Relaxed structures from a DFT study of interstitial Al in MgF2 (P42/mnm)

They can include metastable forms and reference structures, such as a clean host or a free molecule. Learned potentials proposed many of the starting structures, and made any amorphous part.

A periodic cell (AlF52Mg26, charge +1), relaxed in r2SCAN:
79
Lattice="9.2388 0 -3.0447 0 4.6194 -9.1341 4.6194 9.2388 0" pbc="T T T"
F 10.22 8.275 -10.664
F 10.231 12.956 -10.671
F 8.387 10.074 -10.642
Mg 11.544 11.433 -10.628
Mg 6.892 7.072 -10.544
F 7.928 5.407 -10.339
Al 1.649 4.809 -9.155
F 10.668 6.022 -9.177
F 12.559 12.36 -9.168
F 7.805 12.524 -9.152
Mg 9.254 4.621 -9.123
Mg 4.702 4.758 -9.139
F 3.292 7.926 -9.122
F 7.903 7.855 -9.082
Mg 9.333 9.172 -9.121
Mg 4.683 9.273 -9.092
F 6.09 10.646 -9.114
F 10.655 10.605 -9.117
F 5.955 6.214 -9.044
F 5.587 3.737 -7.683
F 1.068 3.774 -7.727
F 8.371 5.53 -7.591
Mg 2.495 6.987 -7.584
F 10.23 8.318 -7.573
F 5.625 8.391 -7.559
F 3.75 10.121 -7.581
F 8.381 10.103 -7.634
F 12.983 10.139 -7.598
Mg 7.011 11.448 -7.558
Mg 11.592 11.548 -7.644
F 3.91 5.615 -7.477
Mg 6.994 6.948 -7.546
F 3.286 3.197 -6.108
F 7.86 3.257 -6.139
Mg 4.708 4.599 -6.074
Mg 9.283 4.598 -6.093
F 10.668 5.98 -6.111
Mg 4.676 9.246 -6.05
Mg 9.306 9.249 -6.095
F 6.053 10.656 -6.065
F 10.55 10.766 -6.145
F 6.118 5.998 -6.043
F 7.934 7.835 -6.033
F 3.276 7.872 -6.033
F 12.632 10.056 -4.867
Mg 6.907 2.437 -4.674
Mg 2.352 2.312 -4.554
F 10.199 3.646 -4.572
F 0.95 3.702 -4.589
F 3.74 5.525 -4.592
Mg 11.545 6.811 -4.593
Mg 2.355 6.902 -4.573
Mg 6.991 6.912 -4.553
F 10.268 8.343 -4.55
F 8.382 10.137 -4.567
F 5.542 3.743 -4.522
F 8.376 5.486 -4.537
F 5.609 8.334 -4.538
F 6.189 1.316 -3.09
F 3.257 3.268 -3.085
Mg 4.654 9.218 -3.053
Mg 9.249 9.184 -3.085
Mg 7.824 0.277 -3.042
F 9.447 1.178 -2.973
F 1.468 1.376 -3.012
F 7.802 3.198 -3.037
Mg 9.285 4.526 -3.048
Mg 4.612 4.681 -3.049
F 6.035 6.039 -3.041
F 10.631 5.961 -3.041
F 3.319 7.733 -3.018
F 12.44 7.679 -3.039
F 7.887 7.8 -2.996
F 4.038 1.075 -1.675
Mg 2.498 2.356 -1.532
F 5.551 3.795 -1.534
F 3.744 5.516 -1.494
Mg 6.997 6.795 -1.542
F 5.639 8.363 -1.398

A periodic cell (AlF52Mg26, charge +2, atomic moments summing to 0.4 μB), relaxed in r2SCAN:
79
Lattice="9.2388 0 -3.0447 0 4.6194 -9.1341 4.6194 9.2388 0" pbc="T T T"
F 9.793 5.844 -12.097
F 10.207 8.299 -10.661
F 10.234 12.956 -10.665
F 8.373 10.064 -10.642
Mg 11.568 11.464 -10.639
Mg 6.913 7.108 -10.544
F 8.083 5.522 -10.351
Mg 4.817 4.706 -9.159
F 10.667 6.028 -9.17
F 12.553 12.405 -9.173
F 7.761 12.56 -9.163
Al 1.794 4.602 -9.148
Mg 9.262 4.634 -9.072
F 5.973 6.205 -9.069
F 3.236 7.811 -9.119
F 7.889 7.895 -9.07
Mg 4.64 9.236 -9.106
Mg 9.338 9.196 -9.112
F 6.069 10.64 -9.125
F 10.654 10.639 -9.128
F 5.578 3.743 -7.659
F 1.115 3.764 -7.723
F 3.685 5.472 -7.624
F 8.361 5.548 -7.576
Mg 6.994 6.971 -7.554
F 10.236 8.324 -7.582
F 5.594 8.384 -7.582
F 3.726 10.101 -7.597
F 8.397 10.106 -7.624
F 12.969 10.139 -7.614
Mg 11.596 11.55 -7.638
Mg 2.427 7.034 -7.516
Mg 6.986 11.362 -7.534
F 3.26 3.168 -6.123
F 7.855 3.27 -6.143
Mg 4.647 4.6 -6.097
Mg 9.27 4.617 -6.08
F 6.023 6.034 -6.095
F 10.662 5.999 -6.082
Mg 4.662 9.233 -6.054
Mg 9.313 9.238 -6.082
F 10.579 10.739 -6.133
F 3.296 7.837 -6.017
F 7.913 7.841 -6.04
F 6.025 10.638 -6.044
F 12.746 10.145 -4.824
Mg 6.891 2.448 -4.679
Mg 2.348 2.299 -4.557
F 0.959 3.709 -4.564
F 10.194 3.668 -4.562
F 3.697 5.508 -4.609
Mg 6.96 6.914 -4.58
Mg 11.554 6.857 -4.57
F 10.252 8.345 -4.556
F 8.385 10.139 -4.551
F 5.524 3.754 -4.544
F 8.334 5.48 -4.537
Mg 2.346 6.909 -4.535
F 5.601 8.344 -4.538
F 3.273 3.24 -3.093
Mg 9.283 4.566 -3.052
Mg 4.585 4.679 -3.065
F 5.992 6.033 -3.077
Mg 4.643 9.237 -3.076
Mg 9.253 9.17 -3.078
Mg 8.006 0.401 -3.023
F 6.226 1.29 -3.04
F 1.459 1.377 -2.993
F 7.858 3.144 -3.043
F 10.641 5.993 -3.035
F 3.327 7.757 -2.998
F 7.877 7.775 -2.999
F 12.46 7.784 -3.03
F 3.885 0.957 -1.597
Mg 2.44 2.39 -1.589
Mg 6.971 6.731 -1.591
F 5.531 3.786 -1.547
F 3.71 5.498 -1.485
F 5.679 8.358 -1.398

A periodic cell (AlF52Mg26, charge +1), relaxed in r2SCAN:
79
Lattice="9.2388 0 -3.0447 0 4.6194 -9.1341 4.6194 9.2388 0" pbc="T T T"
Mg 6.991 7.052 -10.666
F 10.177 8.249 -10.689
F 8.804 10.251 -10.703
Mg 11.571 11.436 -10.662
F 9.897 12.731 -10.678
F 8.32 5.603 -10.622
Mg 9.241 4.594 -9.16
F 10.623 5.982 -9.159
F 6.081 6.1 -9.193
F 3.18 7.731 -9.198
F 12.422 12.481 -9.216
Mg 4.75 4.759 -9.058
F 1.388 5.949 -9.145
F 7.854 7.922 -9.144
Mg 9.359 9.173 -9.113
F 10.695 10.616 -9.091
Mg 4.546 9.049 -9.046
F 5.791 10.519 -8.9
F 8.201 12.437 -8.902
F 8.339 10.114 -7.667
F 12.95 10.177 -7.672
F 5.502 12.942 -7.668
F 5.672 3.827 -7.603
F 8.362 5.536 -7.642
F 3.748 5.563 -7.612
Mg 2.3 6.862 -7.613
Mg 6.992 6.936 -7.605
F 5.497 8.208 -7.574
F 10.168 8.277 -7.599
F 3.623 9.995 -7.587
Mg 6.915 11.516 -7.631
Mg 11.584 11.593 -7.63
F 3.194 3.204 -6.13
F 7.868 3.242 -6.119
Mg 4.617 4.607 -6.114
Mg 9.259 4.615 -6.125
F 6.043 6.005 -6.111
F 10.669 5.987 -6.068
F 3.211 7.785 -6.087
F 7.873 7.844 -6.096
Mg 4.63 9.169 -6.071
Mg 9.256 9.27 -6.143
F 6.005 10.592 -6.115
F 10.657 10.677 -6.146
F 8.283 1.03 -4.573
Mg 2.269 2.276 -4.619
Mg 6.936 2.386 -4.613
F 5.455 3.614 -4.634
F 10.176 3.627 -4.642
F 0.895 3.676 -4.598
F 3.596 5.405 -4.613
F 8.37 5.49 -4.583
Mg 2.295 6.865 -4.594
Mg 6.944 6.897 -4.596
Mg 11.538 6.997 -4.61
F 10.298 8.486 -4.647
F 8.365 10.211 -4.636
F 5.541 8.317 -4.528
F 5.808 5.878 -3.337
F 8.247 7.809 -3.347
Mg 4.512 4.451 -3.159
Mg 9.355 9.406 -3.184
F 7.843 3.316 -3.059
Mg 9.367 4.543 -3.137
F 10.762 5.944 -3.147
F 3.207 7.814 -3.125
Mg 4.507 9.31 -3.091
F 6.013 10.56 -3.086
Mg 9.108 0.084 -3.007
F 6.08 1.491 -3.014
F 3.179 3.107 -3.035
F 12.337 7.889 -2.979
Mg 2.259 2.173 -1.553
Mg 5.635 6.591 -1.559
Al 8.05 7.275 -1.557
F 3.764 0.828 -1.549
F 5.5 3.767 -1.542
F 3.856 5.639 -1.544
F 5.076 8.367 -1.509

A periodic cell (AlF52Mg26, charge +2, atomic moments summing to 0.4 μB), relaxed in r2SCAN:
79
Lattice="9.2388 0 -3.0447 0 4.6194 -9.1341 4.6194 9.2388 0" pbc="T T T"
Mg 7.003 7.02 -10.672
F 10.19 8.307 -10.685
F 8.595 10.212 -10.693
Mg 11.643 11.432 -10.679
F 9.82 12.673 -10.696
F 8.308 5.562 -10.633
Mg 9.254 4.603 -9.159
F 6.058 6.092 -9.2
F 3.229 7.718 -9.192
F 10.659 10.635 -9.156
F 12.425 12.477 -9.223
F 1.37 6.027 -9.126
F 10.627 6.01 -9.143
F 7.879 7.891 -9.148
Mg 4.612 9.027 -9.058
Mg 9.368 9.153 -9.1
Mg 4.7 4.79 -9.041
F 5.878 10.552 -8.997
F 8.034 12.468 -9.009
F 8.348 10.135 -7.687
F 12.92 10.151 -7.678
F 5.518 12.942 -7.68
F 5.588 3.768 -7.645
F 8.35 5.522 -7.646
F 3.714 5.551 -7.59
Mg 2.305 6.898 -7.598
Mg 7.002 6.923 -7.622
F 5.546 8.231 -7.567
F 10.216 8.299 -7.574
F 3.686 10.001 -7.62
Mg 6.899 11.502 -7.592
Mg 11.56 11.58 -7.645
F 3.197 3.208 -6.132
F 7.862 3.227 -6.127
Mg 4.614 4.593 -6.111
Mg 9.245 4.618 -6.13
F 6.039 5.98 -6.136
F 10.658 6.002 -6.083
F 3.232 7.792 -6.074
F 7.875 7.833 -6.098
Mg 4.64 9.169 -6.071
Mg 9.247 9.265 -6.146
F 5.992 10.601 -6.104
F 10.649 10.658 -6.139
F 8.326 10.2 -4.662
F 8.263 0.953 -4.577
Mg 2.267 2.306 -4.613
Mg 6.942 2.352 -4.62
F 5.5 3.633 -4.637
F 0.906 3.699 -4.599
F 10.193 3.673 -4.645
F 3.656 5.422 -4.58
F 8.37 5.521 -4.562
Mg 2.337 6.869 -4.572
Mg 6.916 6.882 -4.644
Mg 11.472 6.956 -4.596
F 10.214 8.43 -4.594
F 5.539 8.31 -4.517
F 5.89 5.913 -3.244
F 8.045 7.854 -3.236
Mg 9.286 9.443 -3.198
F 1.382 1.379 -3.096
F 7.865 3.265 -3.076
Mg 4.57 4.433 -3.148
Mg 9.347 4.526 -3.132
F 10.687 5.987 -3.087
F 12.479 7.805 -3.07
Mg 4.532 9.345 -3.097
Mg 9.156 0.11 -3.016
F 6.058 1.469 -3.016
F 3.232 3.086 -3.034
F 3.325 7.754 -3.006
Mg 5.462 6.674 -1.564
Al 8.119 7.271 -1.554
F 3.695 0.76 -1.543
Mg 2.26 2.212 -1.549
F 5.546 3.751 -1.546
F 3.835 5.587 -1.529
F 5.408 8.524 -1.522

A periodic cell (AlF128Mg64, charge +3), relaxed in r2SCAN:
193
Lattice="-9.2388 -9.2388 0 9.2388 -9.2388 0 0 -9.2388 12.1788" pbc="T T T"
F -1.402 -15.221 0
Mg 4.6 -13.86 -0.001
F -3.282 -12.389 -0.001
F -1.489 -10.591 0.003
Mg -0.014 -9.228 0
Mg 4.475 -9.209 -0.001
F -3.27 -7.784 0.001
F 3.264 -6.062 0
Mg 4.627 -4.629 -0.001
F -5.913 -8.528 1.21
F -8.07 -10.013 1.327
F 5.802 -9.999 1.334
F -1.052 -17.584 1.507
F -3.696 -14.701 1.53
F 0.863 -14.668 1.514
F -5.538 -12.988 1.517
F 3.663 -12.997 1.521
F -0.961 -12.929 1.534
Mg 6.954 -11.719 1.543
Mg 2.295 -11.546 1.524
F 0.909 -10.136 1.514
F -0.95 -8.341 1.523
F 3.726 -8.35 1.541
Mg -2.31 -6.914 1.537
Mg 2.315 -6.938 1.534
F -3.718 -5.517 1.518
F 0.957 -5.518 1.528
F -0.91 -3.832 1.532
Mg -2.293 -15.994 1.6
Mg 2.252 -15.954 1.578
Mg -6.97 -11.753 1.614
Mg -2.326 -11.545 1.552
F -3.765 -10.139 1.581
Mg -0.034 -18.433 3.017
F -3.224 -17.013 3.027
F 1.369 -17.035 2.969
F 1.386 -12.413 3.041
F 5.979 -12.425 3.044
F -6.05 -10.68 3.013
F 3.305 -10.653 2.991
F 7.911 -10.689 2.957
F -3.333 -7.845 2.995
F 1.386 -7.829 3.039
F 3.239 -6.032 3.043
F 3.261 -15.301 3.058
F -1.365 -15.22 3.096
Mg -4.624 -13.857 3.083
Mg 4.616 -13.851 3.062
Mg -0.014 -13.785 3.079
F -7.916 -12.462 3.098
F -3.259 -12.427 3.063
F -1.418 -10.637 3.056
Mg -0.01 -9.235 3.05
Mg 4.662 -9.209 3.052
F -1.41 -6.072 3.055
Mg -0.011 -4.697 3.078
Mg -4.622 -9.327 3.152
F 0.919 -19.346 4.505
F -0.935 -17.574 4.54
F 0.93 -14.748 4.543
Mg 2.32 -11.527 4.549
F 5.587 -10.116 4.526
F 3.703 -8.344 4.546
F 3.662 -17.613 4.558
Mg -2.314 -16.153 4.6
Mg 2.294 -16.174 4.59
F 5.532 -14.759 4.557
F -3.699 -14.747 4.58
F 3.684 -12.957 4.555
F 8.305 -12.98 4.551
F -5.564 -12.946 4.57
F -0.929 -12.945 4.593
Mg -2.306 -11.553 4.599
Mg -6.959 -11.544 4.614
Mg 6.955 -11.548 4.563
F -3.702 -10.159 4.625
F 0.931 -10.123 4.562
F -0.955 -8.352 4.564
Mg -2.342 -6.947 4.565
Mg 2.312 -6.939 4.566
F 0.928 -5.534 4.585
F 1.372 -21.67 6.113
F -1.373 -19.886 6.065
F 3.228 -19.875 6.102
Mg -0.003 -18.473 6.083
Mg 4.617 -18.48 6.126
F -3.255 -17.072 6.09
F 1.383 -17.075 6.084
F 5.986 -17.069 6.085
F -6.003 -15.281 6.09
F -1.389 -15.28 6.107
F 3.236 -15.281 6.086
Mg -4.629 -13.851 6.098
Mg 0.001 -13.867 6.089
Mg 4.608 -13.848 6.079
F -3.237 -12.444 6.115
F 1.371 -12.433 6.064
F 5.997 -12.436 6.063
F -1.373 -10.651 6.113
F 3.225 -10.638 6.074
Mg -0.006 -9.235 6.091
Mg 4.612 -9.241 6.054
F 1.379 -7.834 6.09
F -1.389 -6.037 6.068
Mg -0.001 -4.623 6.088
F -0.928 -22.177 7.585
Mg -2.31 -20.786 7.58
Mg 2.322 -20.764 7.627
F -3.708 -19.394 7.559
F 0.929 -19.362 7.615
F -5.584 -17.61 7.62
F -0.953 -17.594 7.61
F 3.708 -17.582 7.629
Mg -6.949 -16.17 7.583
Mg -2.341 -16.19 7.609
Mg 2.315 -16.18 7.609
Mg 6.928 -16.15 7.575
F -3.71 -14.766 7.62
F 0.928 -14.78 7.591
F -8.31 -14.743 7.63
F 5.544 -14.744 7.593
F -5.552 -12.956 7.62
F -0.932 -12.984 7.623
F 3.675 -12.947 7.607
Mg -2.282 -11.55 7.614
Mg 2.281 -11.544 7.564
F -0.933 -8.332 7.634
F -3.653 -10.119 7.653
F 0.919 -10.106 7.668
Mg -4.633 -18.555 9.035
Mg -0.014 -23.019 9.096
F -3.254 -21.668 9.115
F 1.389 -21.652 9.135
F -1.416 -19.873 9.122
Mg -0.009 -18.473 9.128
Mg 4.664 -18.444 9.124
F 1.39 -17.07 9.14
F 6.019 -17.011 9.148
F -5.979 -15.298 9.116
F -1.412 -15.312 9.121
F 3.242 -15.272 9.132
F 7.876 -15.217 9.079
Mg -4.622 -13.85 9.114
Mg -0.011 -13.939 9.097
Mg 4.619 -13.857 9.092
F 1.324 -12.468 9.074
F -3.253 -12.431 9.131
F 3.307 -19.887 9.182
F -3.335 -17.083 9.187
F -7.875 -17.03 9.203
F -1.328 -10.69 9.219
F 3.19 -10.686 9.164
Mg -0.033 -9.195 9.156
F -0.961 -22.166 10.643
Mg -2.323 -20.778 10.626
F -3.762 -19.378 10.596
F 3.732 -17.585 10.636
Mg -2.313 -16.157 10.64
Mg 2.319 -16.176 10.643
Mg -6.99 -15.953 10.593
Mg 6.95 -15.991 10.575
F 0.958 -14.759 10.645
F 5.546 -14.7 10.647
F -0.908 -13.072 10.641
Mg 2.267 -11.76 10.56
Mg -2.282 -11.721 10.633
F 0.865 -23.902 10.661
F 3.665 -22.234 10.655
Mg 2.298 -20.783 10.651
F 0.909 -19.373 10.664
F -0.946 -17.579 10.658
F 8.188 -17.584 10.667
F -3.718 -14.755 10.657
F 3.703 -12.988 10.657
F 5.807 -19.236 10.844
F 1.165 -10.014 10.837
F -5.91 -17.774 10.934
F 1.293 -26.178 12.17
Mg -0.053 -22.998 12.177
F 1.372 -21.657 12.177
F 5.979 -21.712 12.176
F -6.041 -19.912 12.171
F 3.259 -19.921 12.177
Al -7.173 -18.495 12.169
Mg -4.366 -18.539 12.177
Mg 7.346 -18.42 12.175
F 1.418 -17.083 12.177
F 6.035 -17 12.175
F -6.037 -15.278 12.174
F -1.397 -15.3 12.177
Mg 0.011 -13.938 12.176
F 1.387 -12.464 12.177
F -1.28 -10.921 12.177

A periodic cell (AlF128Mg64, charge +1), relaxed in r2SCAN:
193
Lattice="-9.2388 -9.2388 0 9.2388 -9.2388 0 0 -9.2388 12.1788" pbc="T T T"
F 3.18 -15.261 0.007
Mg -0.012 -13.851 0.004
Mg -4.605 -13.849 0.006
F 3.165 -10.609 0.034
Mg -4.614 -9.206 0.003
Mg -0.012 -9.208 0.004
Mg 4.52 -9.121 0.049
F -3.226 -7.784 0
F 1.402 -7.818 0.017
F 6.025 -7.836 0.005
F 3.197 -5.976 0.019
Mg 0.074 -18.331 0.133
Mg 4.562 -13.981 0.129
Mg 0.082 -4.663 0.069
F 1.469 -3.229 0.057
F 5.804 -12.526 0.275
F -1.049 -1.431 0.283
Mg -2.321 -16.144 1.541
F -3.709 -14.758 1.516
F 0.906 -14.767 1.521
F -5.496 -12.903 1.517
F -0.911 -12.936 1.514
Mg 2.276 -11.554 1.542
Mg -2.31 -11.529 1.515
F -3.717 -10.128 1.51
F 0.887 -10.148 1.512
F 5.534 -10.109 1.497
F -5.528 -8.305 1.53
F -0.906 -8.297 1.514
Mg -2.296 -6.916 1.544
Mg 2.306 -6.906 1.545
F -0.917 -3.732 1.528
F -0.893 -17.509 1.588
Mg 2.308 -16.155 1.579
F 3.61 -13.022 1.577
Mg 6.915 -11.551 1.578
Mg -6.885 -11.505 1.552
F -8.202 -10.026 1.59
F 3.695 -8.286 1.579
F -3.748 -5.59 1.605
F 0.915 -5.532 1.579
F -3.219 -17.07 3.049
Mg -4.615 -13.834 3.035
Mg -0.006 -13.849 3.044
F -7.844 -12.42 3.04
F -3.212 -12.443 3.032
F -1.401 -10.617 3.028
F 3.229 -10.642 3.034
Mg -0.001 -9.223 3.032
F 1.398 -7.828 3.044
F 3.219 -5.985 3.044
Mg 0.007 -18.465 3.102
F 1.391 -17.052 3.08
F 3.222 -15.258 3.08
F -1.409 -15.235 3.051
Mg 4.607 -13.847 3.102
F 1.376 -12.443 3.061
F 6.003 -12.446 3.088
F -5.987 -10.624 3.074
F 7.844 -10.627 3.073
Mg -4.606 -9.219 3.054
Mg 4.627 -9.238 3.065
F -3.201 -7.842 3.054
F -1.399 -5.996 3.058
Mg -0.004 -4.59 3.078
F -3.711 -14.756 4.546
F -5.537 -12.929 4.547
Mg -2.302 -11.532 4.544
F 0.922 -10.134 4.54
F -0.909 -8.313 4.549
Mg 2.309 -6.909 4.548
F 0.913 -19.375 4.601
F -0.914 -17.553 4.593
F 3.714 -17.561 4.578
Mg -2.313 -16.154 4.57
Mg 2.312 -16.157 4.595
F 0.911 -14.754 4.566
F 5.529 -14.761 4.598
F -0.911 -12.93 4.558
F 3.699 -12.937 4.598
F 8.322 -12.924 4.584
Mg -6.929 -11.531 4.576
Mg 2.313 -11.534 4.567
Mg 6.926 -11.531 4.599
F -3.696 -10.137 4.569
F 5.537 -10.132 4.576
F 3.711 -8.312 4.568
Mg -2.309 -6.917 4.573
F 0.911 -5.502 4.577
Mg -4.632 -13.842 6.043
Mg 0.014 -9.225 6.038
Mg -0.01 -23.083 6.099
F 1.37 -21.674 6.082
F 3.229 -19.88 6.111
F -1.413 -19.85 6.115
Mg -4.613 -18.454 6.09
Mg -0.007 -18.461 6.112
F -3.205 -17.079 6.09
F 1.398 -17.074 6.098
F 6.025 -17.074 6.095
F -6.022 -15.247 6.064
F -1.399 -15.237 6.084
F 3.221 -15.233 6.101
F 7.829 -15.232 6.092
Mg 0.001 -13.835 6.064
Mg 4.622 -13.839 6.109
F -3.23 -12.446 6.054
F 1.399 -12.426 6.103
F 6.018 -12.441 6.111
F -1.382 -10.631 6.069
F 3.254 -10.626 6.068
Mg -4.605 -9.242 6.082
F 1.388 -7.802 6.062
F -3.753 -14.831 7.537
F 1.048 -10.019 7.548
F -0.917 -22.172 7.629
Mg -2.319 -20.766 7.628
Mg 2.275 -20.792 7.602
F -3.726 -19.366 7.635
F 0.886 -19.385 7.63
F -5.532 -17.539 7.615
F -0.912 -17.537 7.629
F 3.697 -17.532 7.567
Mg -2.298 -16.154 7.599
Mg 2.308 -16.151 7.599
Mg -6.932 -16.149 7.566
Mg 6.921 -16.144 7.602
F -8.335 -14.76 7.622
F 0.917 -14.778 7.563
F 5.529 -14.762 7.627
F -5.633 -13.02 7.567
F -0.911 -12.975 7.613
F 3.744 -12.905 7.628
Mg -2.314 -11.553 7.564
Mg 2.355 -11.505 7.591
F -3.694 -10.11 7.649
F -0.888 -8.27 7.553
F -3.432 -12.533 8.86
F -1.025 -10.678 8.851
Mg -4.68 -13.981 9.013
Mg 0.08 -9.09 9.007
Mg -0.016 -23.087 9.138
F -3.218 -21.683 9.149
F 3.173 -19.852 9.109
F -1.412 -19.846 9.146
Mg -4.619 -18.442 9.143
Mg -0.015 -18.446 9.137
Mg 4.527 -18.362 9.098
F 1.398 -17.056 9.127
F 6.028 -17.076 9.138
F -3.23 -17.021 9.143
F -6.059 -15.262 9.14
F 7.853 -15.279 9.147
F -1.413 -15.195 9.148
F 3.196 -15.216 9.123
Mg 0.087 -13.905 9.073
Mg 4.633 -13.851 9.137
F 1.474 -12.47 9.087
F 1.405 -21.701 9.166
F -7.795 -17.044 9.15
F 3.17 -10.573 9.185
F 0.903 -24.002 10.659
F -0.918 -22.18 10.662
F 3.86 -22.042 10.656
Mg -2.314 -20.765 10.661
Mg 2.25 -20.724 10.661
F -3.715 -19.356 10.66
F 0.883 -19.35 10.659
F 5.138 -19.288 10.665
F 8.379 -17.611 10.658
F -5.522 -17.519 10.665
F -0.915 -17.522 10.66
F 3.665 -17.44 10.66
Mg 6.928 -16.172 10.661
Mg -6.929 -16.142 10.663
Mg -2.312 -16.132 10.661
Mg 2.287 -16.124 10.661
F 0.9 -14.793 10.662
F 5.534 -14.774 10.662
F -3.739 -14.686 10.661
F 3.738 -12.944 10.661
F -0.483 -12.828 10.659
Mg -3.619 -11.841 10.655
Mg 2.349 -11.601 10.662
Al -1.206 -11.183 10.656
F 0.625 -10.356 10.665
F -6.063 -19.815 12.14
F -1.384 -24.52 12.176
F -3.215 -21.683 12.174
F 1.409 -21.705 12.155
F -1.407 -19.849 12.174
F -7.798 -17.047 12.174
F -1.415 -15.192 12.173

A periodic cell (AlF128Mg64, charge +2, atomic moments summing to 0.4 μB), relaxed in r2SCAN:
193
Lattice="-9.2388 -9.2388 0 9.2388 -9.2388 0 0 -9.2388 12.1788" pbc="T T T"
F 3.191 -15.288 0.011
Mg -0.006 -13.863 0.006
Mg -4.626 -9.236 0.004
Mg -0.011 -9.231 0.002
Mg 4.548 -9.106 0.049
F -3.241 -7.808 0.003
F 1.383 -7.82 0.012
F 6.023 -7.814 0.019
F 3.205 -6.015 0.015
Mg 4.628 -4.633 0.006
F 1.389 -3.223 0.012
Mg 0.029 -18.31 0.148
Mg -4.641 -4.787 0.123
Mg 0.067 -4.709 0.074
F 5.88 -12.521 0.171
F -1.235 -1.392 0.17
F -3.717 -14.763 1.52
F 0.906 -14.785 1.519
F -0.915 -12.959 1.511
F 3.674 -13.016 1.549
F -5.539 -12.934 1.502
Mg -2.316 -11.551 1.506
Mg 2.319 -11.569 1.532
Mg -6.923 -11.531 1.542
F -3.73 -10.155 1.508
F 0.939 -10.151 1.493
F -8.304 -10.094 1.547
F 5.537 -10.129 1.484
F -5.545 -8.331 1.521
F -0.904 -8.328 1.513
Mg -2.296 -6.953 1.546
Mg 2.301 -6.928 1.547
F -0.924 -3.719 1.501
F -0.928 -17.534 1.606
Mg 2.305 -16.173 1.57
Mg -2.326 -16.135 1.555
Mg 6.884 -11.582 1.616
F 3.681 -8.322 1.574
F -3.713 -5.586 1.607
F 0.916 -5.541 1.584
F -3.226 -17.084 3.05
Mg -4.632 -13.851 3.032
Mg -0.003 -13.858 3.042
F -3.23 -12.457 3.022
F 1.395 -12.46 3.042
F -7.861 -12.437 3.04
F 3.242 -10.662 3.034
F -1.397 -10.642 3.017
Mg 0.005 -9.251 3.023
Mg -4.619 -9.242 3.047
F 1.391 -7.847 3.048
F 3.215 -6.014 3.047
Mg -0.006 -18.486 3.116
F 1.386 -17.084 3.063
F 3.214 -15.273 3.068
F -1.405 -15.25 3.061
Mg 4.601 -13.875 3.107
F 5.994 -12.47 3.102
F -6.02 -10.637 3.055
F 7.833 -10.65 3.068
Mg 4.625 -9.248 3.071
F -3.215 -7.857 3.052
F -1.401 -6.013 3.05
Mg -0.01 -4.608 3.081
F -3.717 -14.776 4.542
F -5.546 -12.952 4.548
Mg -2.312 -11.551 4.524
F 0.912 -10.159 4.54
F -0.918 -8.336 4.539
F 0.914 -19.398 4.602
F -0.918 -17.576 4.605
F 3.702 -17.579 4.569
Mg -2.316 -16.173 4.576
Mg 2.303 -16.175 4.588
F 0.909 -14.766 4.562
F 5.522 -14.776 4.602
F 3.69 -12.955 4.598
F -0.916 -12.942 4.559
F 8.323 -12.937 4.585
Mg -6.93 -11.552 4.578
Mg 2.306 -11.554 4.566
Mg 6.924 -11.548 4.619
F -3.704 -10.156 4.566
F 5.531 -10.154 4.58
F 3.7 -8.339 4.577
Mg -2.315 -6.933 4.568
Mg 2.302 -6.934 4.556
F 0.909 -5.523 4.582
Mg -4.637 -13.876 6.037
F -3.243 -12.471 6.042
Mg -0.005 -9.246 6.026
Mg -0.003 -23.093 6.101
F 1.396 -21.697 6.103
F -1.397 -19.883 6.128
Mg 0.005 -18.492 6.12
F -3.218 -17.097 6.091
F 1.393 -17.09 6.096
F 6.015 -17.082 6.096
F -6.027 -15.271 6.077
F -1.403 -15.255 6.096
F 3.218 -15.257 6.098
F 7.833 -15.245 6.082
Mg -0.01 -13.852 6.063
Mg 4.607 -13.851 6.114
F 6.008 -12.457 6.121
F 1.374 -12.438 6.102
F -5.993 -10.662 6.112
F -1.403 -10.651 6.074
F 3.216 -10.638 6.089
Mg -4.611 -9.248 6.074
Mg 4.616 -9.242 6.099
F 1.383 -7.842 6.08
F -3.715 -14.829 7.536
Mg -2.35 -11.584 7.527
F -0.928 -8.291 7.534
F -0.915 -22.197 7.634
Mg -2.319 -20.789 7.638
Mg 2.321 -20.806 7.612
F -3.731 -19.394 7.636
F -5.549 -17.572 7.624
F -0.904 -17.57 7.63
F 3.683 -17.564 7.572
Mg -6.936 -16.173 7.573
Mg -2.298 -16.197 7.599
Mg 2.302 -16.169 7.598
Mg 6.915 -16.131 7.589
F -8.333 -14.782 7.626
F 0.917 -14.783 7.56
F 5.524 -14.763 7.625
F -5.566 -13.016 7.597
F -0.922 -12.961 7.643
F 3.696 -12.935 7.641
Mg 2.311 -11.532 7.6
F 0.936 -10.091 7.595
F 0.941 -19.389 7.653
F -3.697 -10.13 7.662
Mg -4.643 -14.03 9.02
F -3.357 -12.527 8.966
F -1.232 -10.628 8.971
Mg 0.027 -9.066 8.992
Mg -0.006 -23.101 9.14
F 1.426 -21.715 9.15
Mg -4.627 -18.475 9.141
Mg -0.013 -18.469 9.143
Mg 4.551 -18.346 9.098
F 1.383 -17.059 9.132
F 6.026 -17.056 9.124
F -3.242 -17.048 9.142
F -6.05 -15.289 9.133
F 3.205 -15.255 9.129
F 7.877 -15.31 9.149
F -1.418 -15.228 9.148
Mg 0.067 -13.95 9.07
Mg 4.627 -13.87 9.136
F 1.39 -12.463 9.131
F -3.227 -21.702 9.152
F -1.4 -19.874 9.15
F 3.314 -19.939 9.193
F -7.813 -17.066 9.166
F 3.143 -10.603 9.183
F 0.923 -24.006 10.661
F -0.905 -22.195 10.662
F 3.833 -22.124 10.659
Mg 5.429 -21.018 10.656
Mg -2.315 -20.787 10.661
Mg 2.221 -20.769 10.662
F -3.73 -19.388 10.662
F 0.911 -19.358 10.661
F 5.427 -19.168 10.666
F 8.309 -17.691 10.66
F -5.535 -17.551 10.663
F -0.915 -17.551 10.663
F 3.651 -17.512 10.66
Mg -2.314 -16.175 10.661
Mg 6.918 -16.162 10.662
Mg -6.917 -16.15 10.662
Mg 2.283 -16.146 10.662
F 0.897 -14.775 10.661
F 5.532 -14.782 10.66
F -3.719 -14.721 10.662
F 3.722 -12.986 10.661
F -0.691 -12.88 10.659
Mg 2.369 -11.64 10.662
Al -1.146 -11.197 10.66
F 0.541 -10.421 10.661
F 3.302 -19.932 12.136
F -6.099 -19.837 12.138
F -1.363 -24.549 12.175
F -3.224 -21.703 12.17
F 1.426 -21.719 12.172
F -1.401 -19.874 12.172
F -7.813 -17.065 12.157
F -1.418 -15.226 12.174
